Relaxed structures: WMn2

The amount of Co in WMn2 was varied, by putting it in place of one Mn atom (site 1 of 2) in cells of 36 and 12 atoms. In each cell the atoms and the lattice relaxed.

WMn2 (P63/mmc), relaxed in vdW-DF3-opt2 (Quantum ESPRESSO):
{"group": "P6_3/mmc", "cell": {"a": 4.675, "c": 7.7}, "sites": [["Mn", "2a", 0, 0, 0], ["Mn", "6h", 0.1721, 0.3443, 0.75], ["W", "4f", "1/3", "2/3", 0.0653]]}

WMn2 (P63/mmc), relaxed in HSE06 (our DFT code):
{"group": "P6_3/mmc", "cell": {"a": 4.688, "c": 7.535}, "sites": [["Mn", "2a", 0, 0, 0], ["Mn", "6h", 0.1757, 0.3514, 0.75], ["W", "4f", "1/3", "2/3", 0.0603]]}

WMn2 (P63/mmc), relaxed in HSE12 (our DFT code):
{"group": "P6_3/mmc", "cell": {"a": 4.696, "c": 7.489}, "sites": [["Mn", "2a", 0, 0, 0], ["Mn", "6h", 0.1755, 0.3511, 0.75], ["W", "4f", "1/3", "2/3", 0.0561]]}

Co substituting for Mn (site 1 of 2) in WMn2 (P63/mmc), 4.17% Co, relaxed in r2SCAN (our DFT code):
{"group": "P-31m", "cell": {"a": 8.077, "c": 7.715}, "sites": [["Co", "1a", 0, 0, 0], ["Mn", "1b", 0, 0, 0.5], ["Mn", "2c", "1/3", "2/3", 0], ["Mn", "2d", "1/3", "2/3", 0.5], ["Mn", "6k", 0, 0.1727, 0.7495], ["Mn", "12l", 0.1605, 0.4946, 0.7501], ["W", "6k", 0, 0.3312, 0.0652], ["W", "6k", 0, 0.3334, 0.4345]]}

Co substituting for Mn (site 1 of 2) in WMn2 (P63/mmc), 4.17% Co, relaxed in PBEsol (our DFT code):
{"group": "P-31m", "cell": {"a": 8.049, "c": 7.689}, "sites": [["Co", "1a", 0, 0, 0], ["Mn", "1b", 0, 0, 0.5], ["Mn", "2c", "1/3", "2/3", 0], ["Mn", "2d", "1/3", "2/3", 0.5], ["Mn", "6k", 0, 0.1724, 0.7495], ["Mn", "12l", 0.161, 0.4948, 0.7501], ["W", "6k", 0, 0.3316, 0.0652], ["W", "6k", 0, 0.3334, 0.4346]]}

Co substituting for Mn (site 1 of 2) in WMn2 (P63/mmc), 4.17% Co, relaxed in HSE06 (our DFT code):
{"group": "P-31m", "cell": {"a": 8.011, "c": 7.702}, "sites": [["Co", "1a", 0, 0, 0], ["Mn", "1b", 0, 0, 0.5], ["Mn", "2c", "1/3", "2/3", 0], ["Mn", "2d", "1/3", "2/3", 0.5], ["Mn", "6k", 0, 0.175, 0.7494], ["Mn", "12l", 0.159, 0.4932, 0.7502], ["W", "6k", 0, 0.33, 0.0664], ["W", "6k", 0, 0.3334, 0.4332]]}

Co substituting for Mn (site 1 of 2) in WMn2 (P63/mmc), 4.17% Co, relaxed in HSE12 (our DFT code):
{"group": "P-31m", "cell": {"a": 7.979, "c": 7.723}, "sites": [["Co", "1a", 0, 0, 0], ["Mn", "1b", 0, 0, 0.5], ["Mn", "2c", "1/3", "2/3", 0], ["Mn", "2d", "1/3", "2/3", 0.5], ["Mn", "6k", 0, 0.1755, 0.7491], ["Mn", "12l", 0.1591, 0.4937, 0.7505], ["W", "6k", 0, 0.3286, 0.0678], ["W", "6k", 0, 0.333, 0.4319]]}

Co substituting for Mn (site 1 of 2) in WMn2 (P63/mmc), 12.5% Co, relaxed in r2SCAN (our DFT code):
{"group": "P-3m1", "cell": {"a": 4.639, "c": 7.768}, "sites": [["Co", "1a", 0, 0, 0], ["Mn", "1b", 0, 0, 0.5], ["Mn", "6i", 0.173, 0.346, 0.7499], ["W", "2d", "1/3", "2/3", 0.0666], ["W", "2d", "1/3", "2/3", 0.4342]]}

Co substituting for Mn (site 1 of 2) in WMn2 (P63/mmc), 12.5% Co, relaxed in PBEsol (our DFT code):
{"group": "P-3m1", "cell": {"a": 4.627, "c": 7.73}, "sites": [["Co", "1a", 0, 0, 0], ["Mn", "1b", 0, 0, 0.5], ["Mn", "6i", 0.1727, 0.3455, 0.7498], ["W", "2d", "1/3", "2/3", 0.0663], ["W", "2d", "1/3", "2/3", 0.4345]]}

Co substituting for Mn (site 1 of 2) in WMn2 (P63/mmc), 12.5% Co, relaxed in vdW-DF3-opt2 (Quantum ESPRESSO):
{"group": "P-3m1", "cell": {"a": 4.644, "c": 7.76}, "sites": [["Co", "1a", 0, 0, 0], ["Mn", "1b", 0, 0, 0.5], ["Mn", "6i", 0.1728, 0.3456, 0.7498], ["W", "2d", "1/3", "2/3", 0.0664], ["W", "2d", "1/3", "2/3", 0.4344]]}

Co substituting for Mn (site 1 of 2) in WMn2 (P63/mmc), 12.5% Co, relaxed in HSE06 (our DFT code):
{"group": "P-3m1", "cell": {"a": 4.59, "c": 7.801}, "sites": [["Co", "1a", 0, 0, 0], ["Mn", "1b", 0, 0, 0.5], ["Mn", "6i", 0.1738, 0.3476, 0.75], ["W", "2d", "1/3", "2/3", 0.0694], ["W", "2d", "1/3", "2/3", 0.4326]]}

Co substituting for Mn (site 1 of 2) in WMn2 (P63/mmc), 12.5% Co, relaxed in HSE12 (our DFT code):
{"group": "P-3m1", "cell": {"a": 4.57, "c": 7.823}, "sites": [["Co", "1a", 0, 0, 0], ["Mn", "1b", 0, 0, 0.5], ["Mn", "6i", 0.173, 0.3461, 0.7498], ["W", "2d", "1/3", "2/3", 0.0705], ["W", "2d", "1/3", "2/3", 0.4312]]}
